Relaxed structures: Cu5AuSn2

In Cu5AuSn2, every Cu atom was replaced by Ni, Pd or Ag. Each began in the structure of Cu5AuSn2, and the atoms and the lattice relaxed within its symmetry.

Ag5AuSn2 (Amm2), held on the lattice of Cu5AuSn2, relaxed in PBEsol (VASP):
{"group": "Amm2", "cell": {"a": 4.282, "b": 5.682, "c": 9.704}, "sites": [["Ag", "2b", 0.5, 0, 0.8345], ["Ag", "4d", 0, 0.2447, 0.9175], ["Ag", "4e", 0.5, 0.2488, 0.0815], ["Au", "2a", 0, 0, 0.1665], ["Sn", "2a", 0, 0, 0.6663], ["Sn", "2b", 0.5, 0, 0.3347]]}
